Relaxed structures: MnFeCo2Ni4

In MnFeCo2Ni4, one Mn atom in 4 was replaced by Li, Cu or Mo. All runs used one cell of 32 atoms, in which the atoms and the lattice relaxed.

MnFeCo2Ni4 (P-4m2), spin-polarized, relaxed in r2SCAN:
{"group": "P-4m2", "cell": {"a": 3.56, "c": 6.984}, "sites": [["Co", "2g", 0, 0.5, 0.7569], ["Fe", "1a", 0, 0, 0], ["Mn", "1d", 0, 0, 0.5], ["Ni", "1b", 0.5, 0.5, 0], ["Ni", "1c", 0.5, 0.5, 0.5], ["Ni", "2g", 0, 0.5, 0.2456]]}

MnFeCo2Ni4 (P-4m2), spin-polarized, relaxed in r2SCAN+rVV10:
{"group": "P-4m2", "cell": {"a": 3.547, "c": 6.958}, "sites": [["Co", "2g", 0, 0.5, 0.7567], ["Fe", "1a", 0, 0, 0], ["Mn", "1d", 0, 0, 0.5], ["Ni", "1b", 0.5, 0.5, 0], ["Ni", "1c", 0.5, 0.5, 0.5], ["Ni", "2g", 0, 0.5, 0.2457]]}

Li substituting for Mn in MnFeCo2Ni4 (P-4m2), 1 in 4, spin-polarized, relaxed in r2SCAN:
{"group": "I-4m2", "cell": {"a": 7.052, "c": 14.187}, "sites": [["Co", "8i", 0, 0.2464, 0.125], ["Co", "8i", 0, 0.2487, 0.6284], ["Fe", "2c", 0, 0.5, 0.25], ["Fe", "2d", 0, 0.5, 0.75], ["Fe", "4e", 0, 0, 0.2532], ["Li", "2a", 0, 0, 0], ["Mn", "2b", 0, 0, 0.5], ["Mn", "4f", 0, 0.5, 0.5038], ["Ni", "8g", 0.2472, 0.2472, 0], ["Ni", "8h", 0.2466, 0.2534, 0.25], ["Ni", "8i", 0, 0.2479, 0.8716], ["Ni", "8i", 0, 0.2548, 0.3741]]}

Li substituting for Mn in MnFeCo2Ni4 (P-4m2), 1 in 4, spin-polarized, relaxed in PBEsol:
{"group": "I-4m2", "cell": {"a": 7.021, "c": 13.752}, "sites": [["Co", "8i", 0, 0.25, 0.1268], ["Co", "8i", 0, 0.2501, 0.6264], ["Fe", "2c", 0, 0.5, 0.25], ["Fe", "2d", 0, 0.5, 0.75], ["Fe", "4e", 0, 0, 0.2494], ["Li", "2a", 0, 0, 0], ["Mn", "2b", 0, 0, 0.5], ["Mn", "4f", 0, 0.5, 0.5004], ["Ni", "8g", 0.2497, 0.2497, 0], ["Ni", "8h", 0.2497, 0.2503, 0.75], ["Ni", "8i", 0, 0.25, 0.8739], ["Ni", "8i", 0, 0.2502, 0.3742]]}

Li substituting for Mn in MnFeCo2Ni4 (P-4m2), 1 in 4, spin-polarized, relaxed in r2SCAN+rVV10:
{"group": "I-4m2", "cell": {"a": 7.027, "c": 14.131}, "sites": [["Co", "8i", 0, 0.2462, 0.125], ["Co", "8i", 0, 0.2488, 0.6283], ["Fe", "2c", 0, 0.5, 0.25], ["Fe", "2d", 0, 0.5, 0.75], ["Fe", "4e", 0, 0, 0.2531], ["Li", "2a", 0, 0, 0], ["Mn", "2b", 0, 0, 0.5], ["Mn", "4f", 0, 0.5, 0.5037], ["Ni", "8g", 0.2471, 0.2471, 0], ["Ni", "8h", 0.2467, 0.2533, 0.25], ["Ni", "8i", 0, 0.2478, 0.8717], ["Ni", "8i", 0, 0.2548, 0.3741]]}

Cu substituting for Mn in MnFeCo2Ni4 (P-4m2), 1 in 4, spin-polarized, relaxed in r2SCAN:
{"group": "I-4m2", "cell": {"a": 7.072, "c": 14.136}, "sites": [["Co", "8i", 0, 0.2454, 0.1253], ["Co", "8i", 0, 0.2482, 0.6282], ["Cu", "2a", 0, 0, 0], ["Fe", "2c", 0, 0.5, 0.25], ["Fe", "2d", 0, 0.5, 0.75], ["Fe", "4e", 0, 0, 0.2538], ["Mn", "2b", 0, 0, 0.5], ["Mn", "4f", 0, 0.5, 0.5032], ["Ni", "8g", 0.2471, 0.2471, 0], ["Ni", "8h", 0.2467, 0.2533, 0.25], ["Ni", "8i", 0, 0.2478, 0.8718], ["Ni", "8i", 0, 0.2556, 0.3741]]}

Cu substituting for Mn in MnFeCo2Ni4 (P-4m2), 1 in 4, spin-polarized, relaxed in PBEsol:
{"group": "I-4m2", "cell": {"a": 7.027, "c": 13.776}, "sites": [["Co", "8i", 0, 0.2489, 0.1272], ["Co", "8i", 0, 0.2498, 0.6265], ["Cu", "2a", 0, 0, 0], ["Fe", "2c", 0, 0.5, 0.25], ["Fe", "2d", 0, 0.5, 0.75], ["Fe", "4e", 0, 0, 0.2507], ["Mn", "2b", 0, 0, 0.5], ["Mn", "4f", 0, 0.5, 0.5002], ["Ni", "8g", 0.2497, 0.2497, 0], ["Ni", "8h", 0.2499, 0.2501, 0.75], ["Ni", "8i", 0, 0.2504, 0.8736], ["Ni", "8i", 0, 0.2507, 0.3742]]}

Cu substituting for Mn in MnFeCo2Ni4 (P-4m2), 1 in 4, spin-polarized, relaxed in r2SCAN+rVV10:
{"group": "I-4m2", "cell": {"a": 7.048, "c": 14.075}, "sites": [["Co", "8i", 0, 0.2453, 0.1254], ["Co", "8i", 0, 0.2483, 0.6281], ["Cu", "2a", 0, 0, 0], ["Fe", "2c", 0, 0.5, 0.25], ["Fe", "2d", 0, 0.5, 0.75], ["Fe", "4e", 0, 0, 0.2536], ["Mn", "2b", 0, 0, 0.5], ["Mn", "4f", 0, 0.5, 0.503], ["Ni", "8g", 0.2471, 0.2471, 0], ["Ni", "8h", 0.2469, 0.2531, 0.25], ["Ni", "8i", 0, 0.2479, 0.8719], ["Ni", "8i", 0, 0.2554, 0.3741]]}

Mo substituting for Mn in MnFeCo2Ni4 (P-4m2), 1 in 4, spin-polarized, relaxed in r2SCAN:
{"group": "I-4m2", "cell": {"a": 7.142, "c": 13.94}, "sites": [["Co", "8i", 0, 0.2494, 0.1285], ["Co", "8i", 0, 0.2497, 0.6282], ["Fe", "2c", 0, 0.5, 0.25], ["Fe", "2d", 0, 0.5, 0.75], ["Fe", "4e", 0, 0, 0.2511], ["Mn", "2b", 0, 0, 0.5], ["Mn", "4f", 0, 0.5, 0.0004], ["Mo", "2a", 0, 0, 0], ["Ni", "8g", 0.25, 0.25, 0.5], ["Ni", "8h", 0.2499, 0.2501, 0.75], ["Ni", "8i", 0, 0.2501, 0.8727], ["Ni", "8i", 0, 0.251, 0.373]]}

Mo substituting for Mn in MnFeCo2Ni4 (P-4m2), 1 in 4, spin-polarized, relaxed in PBEsol:
{"group": "I-4m2", "cell": {"a": 7.05, "c": 13.812}, "sites": [["Co", "8i", 0, 0.2491, 0.6276], ["Co", "8i", 0, 0.2493, 0.1266], ["Fe", "2c", 0, 0.5, 0.25], ["Fe", "2d", 0, 0.5, 0.75], ["Fe", "4e", 0, 0, 0.2504], ["Mn", "2b", 0, 0, 0.5], ["Mn", "4f", 0, 0.5, 0.0003], ["Mo", "2a", 0, 0, 0], ["Ni", "8g", 0.2487, 0.2487, 0.5], ["Ni", "8h", 0.2494, 0.2506, 0.25], ["Ni", "8i", 0, 0.2509, 0.3737], ["Ni", "8i", 0, 0.2522, 0.8734]]}

Mo substituting for Mn in MnFeCo2Ni4 (P-4m2), 1 in 4, spin-polarized, relaxed in r2SCAN+rVV10:
{"group": "I-4m2", "cell": {"a": 7.113, "c": 13.897}, "sites": [["Co", "8i", 0, 0.2496, 0.1284], ["Co", "8i", 0, 0.2496, 0.6282], ["Fe", "2c", 0, 0.5, 0.25], ["Fe", "2d", 0, 0.5, 0.75], ["Fe", "4e", 0, 0, 0.2511], ["Mn", "2b", 0, 0, 0.5], ["Mn", "4f", 0, 0.5, 0.0003], ["Mo", "2a", 0, 0, 0], ["Ni", "8g", 0.2498, 0.2498, 0.5], ["Ni", "8h", 0.25, 0.25, 0.25], ["Ni", "8i", 0, 0.2502, 0.8727], ["Ni", "8i", 0, 0.251, 0.3731]]}
